Relaxed structures: Mg2Si2P3As

In Mg2Si2P3As, one P atom in 12 (site 2 of 2) was replaced by Sb or Te. All runs used one cell of 32 atoms, in which the atoms and the lattice relaxed.

Mg2Si2P3As (C2), relaxed in r2SCAN:
{"group": "C2", "cell": {"a": 11.764, "b": 5.754, "c": 5.791, "beta": 118.89}, "sites": [["As", "2a", 0, 0.2951, 0], ["Mg", "4c", 0.129, 0.0014, 0.8722], ["P", "2b", 0, 0.7183, 0.5], ["P", "4c", 0.2497, 0.7608, 0.2937], ["Si", "4c", 0.127, 0.5133, 0.3821]]}

Sb substituting for P (site 2 of 2) in Mg2Si2P3As (C2), 1 in 12, relaxed in r2SCAN:
32
Lattice="2.7897 5.8082 -5.1131 2.8292 -5.8088 -5.092 -11.8437 0.04 -0.0006" pbc="T T T"
Mg 3.73 0.001 -9.547
P -4.009 -1.368 -8.67
P 1.836 1.55 -8.722
Si 0.059 0.215 -8.348
P -7.572 -1.639 -7.673
P -1.768 1.38 -7.708
Si -3.536 0.136 -7.056
Si 2.364 3.001 -7.056
Si 2.509 -2.94 -7.046
P -5.247 1.544 -6.611
Sb 0.608 -1.385 -6.473
Mg -7.163 0.04 -5.795
Mg -1.241 2.94 -5.755
Mg -1.483 -2.992 -5.722
As -3.138 4.682 -5.159
As -8.947 -4.14 -5.074
As -3.189 -1.131 -5.103
As -8.998 1.784 -5.118
Mg -5.086 -2.831 -4.501
Mg -4.965 2.936 -4.462
Mg 1.038 0.118 -4.214
P -6.969 -1.352 -3.649
P -0.979 1.498 -3.624
Si -8.599 -2.821 -3.151
Si -8.55 3.032 -3.18
Si -2.681 0.077 -3.148
P -4.534 1.253 -2.597
P -10.395 -1.632 -2.48
Si -6.366 0.083 -2.015
P -2.126 -1.379 -1.498
P -8.032 1.544 -1.547
Mg -9.86 0.002 -0.599

Sb substituting for P (site 2 of 2) in Mg2Si2P3As (C2), 1 in 12, relaxed in PBEsol:
32
Lattice="2.7921 5.8245 -5.1293 2.8293 -5.826 -5.1105 -11.7168 0.0382 0.0721" pbc="T T T"
Mg 3.742 0 -9.568
P 1.871 1.56 -8.735
P -3.904 -1.379 -8.635
Si 0.114 0.214 -8.342
P -1.702 1.391 -7.704
P -7.449 -1.649 -7.629
Si 2.517 -2.954 -7.059
Si 2.378 3.01 -7.07
Si -3.45 0.136 -7.035
P -5.145 1.551 -6.582
Sb 0.635 -1.388 -6.465
Mg -7.04 0.035 -5.761
Mg -1.464 -3.006 -5.721
Mg -1.187 2.944 -5.746
As -3.142 -1.128 -5.082
As -8.862 1.788 -5.069
As -3.07 4.7 -5.135
As -8.809 -4.159 -5.023
Mg -5.037 -2.842 -4.481
Mg -4.884 2.938 -4.434
Mg 1.072 0.121 -4.197
P -6.89 -1.347 -3.61
P -0.948 1.502 -3.621
Si -8.489 -2.837 -3.104
Si -2.628 0.071 -3.132
Si -8.437 3.038 -3.132
P -4.466 1.255 -2.574
P -10.263 -1.643 -2.405
Si -6.283 0.079 -1.978
P -2.095 -1.38 -1.481
P -7.93 1.55 -1.503
Mg -9.718 -0.009 -0.527

Te substituting for P (site 2 of 2) in Mg2Si2P3As (C2), 1 in 12, relaxed in r2SCAN:
32
Lattice="2.7518 5.8106 -5.0939 2.8544 -5.8295 -5.059 -11.8511 0.1035 -0.0197" pbc="T T T"
Mg 3.697 -0.042 -9.465
P 1.832 1.568 -8.685
P -4.017 -1.355 -8.644
Si -0.025 0.354 -8.374
P -1.838 1.455 -7.682
P -7.576 -1.626 -7.625
Si 2.637 -3.129 -6.992
Si -3.576 0.166 -7.035
Si 2.336 3.023 -7.017
Te 0.695 -1.369 -6.554
P -5.279 1.581 -6.586
Mg -7.189 0.09 -5.771
Mg -1.457 -2.955 -5.689
Mg -1.289 2.992 -5.72
As -3.182 -1.122 -5.1
As -9.028 1.837 -5.128
As -3.189 4.73 -5.129
As -8.906 -4.161 -5.003
Mg -5.106 -2.787 -4.506
Mg -5.001 2.96 -4.445
Mg 1.013 0.128 -4.194
P -6.967 -1.294 -3.63
P -1.009 1.492 -3.639
Si -8.585 3.068 -3.178
Si -8.596 -2.769 -3.127
Si -2.701 0.078 -3.14
P -4.526 1.292 -2.583
P -10.402 -1.559 -2.51
Si -6.375 0.144 -1.996
P -8.05 1.591 -1.552
P -2.125 -1.366 -1.487
Mg -9.849 0.042 -0.619

Te substituting for P (site 2 of 2) in Mg2Si2P3As (C2), 1 in 12, relaxed in PBEsol:
32
Lattice="2.7882 5.8185 -5.1321 2.8508 -5.8306 -5.1115 -11.692 0.0647 0.1063" pbc="T T T"
Mg 3.764 -0.034 -9.566
P 1.932 1.541 -8.713
P -3.885 -1.372 -8.626
Si 0.107 0.298 -8.399
P -1.689 1.405 -7.673
P -7.412 -1.63 -7.579
Si 2.617 -3.059 -7.067
Si 2.39 3.02 -7.064
Si -3.438 0.139 -7.022
P -5.121 1.56 -6.565
Te 0.7 -1.385 -6.513
Mg -1.451 -3.022 -5.68
Mg -6.992 0.057 -5.712
Mg -1.178 2.978 -5.741
As -3.108 -1.134 -5.075
As -3.077 4.696 -5.111
As -8.762 -4.156 -4.962
As -8.822 1.811 -5.041
Mg -5.005 -2.835 -4.46
Mg -4.904 2.934 -4.421
Mg 1.076 0.164 -4.169
P -6.838 -1.327 -3.571
P -0.971 1.512 -3.643
Si -8.454 -2.798 -3.06
Si -2.628 0.071 -3.121
Si -8.43 3.049 -3.085
P -4.446 1.274 -2.552
P -10.239 -1.602 -2.398
Si -6.271 0.113 -1.94
P -2.08 -1.372 -1.478
P -7.925 1.564 -1.466
Mg -9.703 0.009 -0.511
